Tetragonal TaZn from first principles

This crystal was built from TaPd (P4/nmm) by replacing Pd by Zn.

We optimised the atoms and lattice with plane-wave r2SCAN in our DFT code, keeping the symmetry. We then ran the hybrid HSE06 (our DFT code) on the result. For comparison we relaxed it with PBEsol (our DFT code) and the machine-learned potential PET-OMat-S.

Computing times, on virtual CPUs of a shared AMD EPYC server
Method | k-points | One run
r2SCAN (our DFT code) | 12×12×6 | 34 s on 1 CPU
r2SCAN (VASP) | 12×12×6 | not given
PBEsol (our DFT code) | 12×12×6 | 25 s on 1 CPU
r2SCAN+SOC (VASP) | 12×12×6 | not given
r2SCAN+rVV10 (VASP) | 12×12×6 | not given
HSE06 (our DFT code) | 10×10×5 | 23 s on 4 CPUs
HSEsol (our DFT code) | 10×10×5 | 22 s on 4 CPUs
PET-OMat-S | n/a | under 1 s on 1 CPU
One run is the wall time to compute the 4-atom cell from scratch, at fixed geometry with those k-points, plus any analysis of its bands, orbitals and charges, which differs between methods.

The Fermi velocity is from interpolated bands, which at times puts it 10 to 20% too low. HSE06 tends to make a metal's bands too wide and its moments too large, so a GGA is often nearer to measurement. The density of states is a broadened average over interpolated bands, and can be 20% or more from the value at the Fermi level itself.

Formation energy (eV/atom): r2SCAN gives 0.186, PBEsol gives 0.185, PET-OMat-S gives 0.166
Volume per atom (Å³): r2SCAN gives 16.58, PBEsol gives 16.27, PET-OMat-S gives 17.07
Bulk modulus (GPa): PBEsol gives 142
Density of states at E_F (states/eV per atom): r2SCAN gives 0.78, HSE06 gives 0.63, PBEsol gives 0.86
Highest phonon at Γ (cm⁻¹): PBEsol gives 189, PET-OMat-S gives 189
Mean Fermi velocity (10⁵ m/s): r2SCAN gives 4.5, HSE06 gives 5.5, PBEsol gives 4.2

It has no band gap in r2SCAN, and the states at the Fermi level are mainly Ta d. It has none in HSE06 or HSEsol either.

At 0 K, PET-OMat-S finds almost no stiffness against one strain. In r2SCAN it is unstable against its elements.

{"space_group": "P4/nmm (No. 129, origin choice 1)", "abc_angstrom": [3.41, 3.41, 5.705], "angles": [90, 90, 90], "sites": [["Zn", "2c", 0, 0.5, 0.3815], ["Ta", "2c", 0.5, 0, 0.1152]]}